Relaxed structures: CoWP

In CoWP, one W atom in 8 was replaced by Hf or Re. All runs used one cell of 24 atoms, in which the atoms and the lattice relaxed.

CoWP (Pnma), relaxed in r2SCAN (VASP):
{"group": "Pnma", "cell": {"a": 5.759, "b": 3.729, "c": 6.684}, "sites": [["Co", "4c", 0.14, 0.75, 0.0691], ["P", "4c", 0.2314, 0.25, 0.8788], ["W", "4c", 0.0333, 0.75, 0.6679]]}

Hf substituting for W in CoWP (Pnma), 1 in 8, relaxed in r2SCAN (VASP):
24
Lattice="-5.8476 3.6852 0.0173 5.8476 3.6852 -0.0173 0.0201 -3.6852 -6.7389" pbc="T T T"
Co -0.814 -2.764 -6.272
Co -0.826 0.921 -6.303
P -4.491 0.921 -5.948
P 1.343 0.921 -5.908
W -2.716 -0.944 -5.591
W 3.132 -0.899 -5.609
W 0.189 -0.894 -4.516
W 0.189 2.736 -4.516
P -1.621 0.921 -4.265
P 4.301 0.921 -4.193
Co -3.778 0.921 -3.843
Co 2.151 0.921 -3.828
Co -2.091 2.722 -2.901
Co 3.757 2.806 -2.918
P 1.62 2.787 -2.566
P -4.228 2.741 -2.549
W -0.187 4.607 -2.254
Hf -0.147 0.921 -2.171
W -3.063 4.607 -1.133
W 2.709 4.607 -1.089
P 4.493 2.746 -0.797
P -1.354 2.782 -0.779
Co 0.836 2.759 -0.459
Co 0.836 6.454 -0.459

Hf substituting for W in CoWP (Pnma), 1 in 8, relaxed in PBEsol (VASP):
24
Lattice="-5.8248 3.6725 0.0169 5.8248 3.6725 -0.0169 0.0196 -3.6725 -6.7302" pbc="T T T"
Co -0.825 -2.754 -6.259
Co -0.833 0.918 -6.292
P -4.477 0.918 -5.941
P 1.338 0.918 -5.905
W -2.72 -0.936 -5.575
W 3.105 -0.9 -5.592
W 0.182 -0.893 -4.52
W 0.182 2.729 -4.52
P -1.612 0.918 -4.25
P 4.284 0.918 -4.183
Co -3.771 0.918 -3.836
Co 2.133 0.918 -3.823
Co -2.073 2.719 -2.901
Co 3.752 2.79 -2.918
P 1.614 2.777 -2.565
P -4.211 2.732 -2.548
Hf -0.141 0.918 -2.166
W -0.174 4.591 -2.236
W -3.045 4.591 -1.142
W 2.709 4.591 -1.102
P 4.477 2.739 -0.795
P -1.348 2.77 -0.778
Co 0.843 2.753 -0.457
Co 0.843 6.428 -0.457

Re substituting for W in CoWP (Pnma), 1 in 8, relaxed in r2SCAN (VASP):
24
Lattice="-5.7391 3.7374 -0.0045 5.7391 3.7374 0.0045 -0.0052 -3.7374 -6.6748" pbc="T T T"
Co -0.811 -2.803 -6.204
Co -0.797 0.934 -6.216
P -4.415 0.934 -5.864
P 1.336 0.934 -5.867
W -2.685 -0.928 -5.556
W 3.054 -0.941 -5.552
W 0.19 -0.934 -4.455
W 0.19 2.802 -4.455
P -1.538 0.934 -4.148
P 4.195 0.934 -4.141
Co -3.668 0.934 -3.799
Co 2.057 0.934 -3.783
Co -2.066 2.796 -2.876
Co 3.673 2.81 -2.871
P -4.213 2.811 -2.531
P 1.526 2.795 -2.526
Re -0.219 0.934 -2.236
W -0.191 4.672 -2.216
W -3.055 4.672 -1.111
W 2.688 4.672 -1.137
P -1.328 2.801 -0.812
P 4.411 2.805 -0.807
Co 0.801 2.802 -0.468
Co 0.801 6.541 -0.468

Re substituting for W in CoWP (Pnma), 1 in 8, relaxed in PBEsol (VASP):
24
Lattice="-5.7178 3.7202 -0.0038 5.7178 3.7202 0.0038 -0.0044 -3.7202 -6.6738" pbc="T T T"
Co -0.82 -2.79 -6.204
Co -0.806 0.93 -6.213
P -4.4 0.93 -5.866
P 1.328 0.93 -5.87
W -2.685 -0.924 -5.544
W 3.032 -0.936 -5.54
W 0.177 -0.93 -4.466
W 0.177 2.79 -4.466
P -1.532 0.93 -4.139
P 4.177 0.93 -4.137
Co -3.664 0.93 -3.8
Co 2.037 0.93 -3.787
Co -2.048 2.786 -2.873
Co 3.67 2.794 -2.869
P -4.196 2.798 -2.534
P 1.522 2.782 -2.53
Re -0.201 0.93 -2.224
W -0.178 4.65 -2.204
W -3.032 4.65 -1.124
W 2.688 4.65 -1.147
P -1.32 2.788 -0.808
P 4.397 2.792 -0.804
Co 0.81 2.789 -0.468
Co 0.81 6.511 -0.468
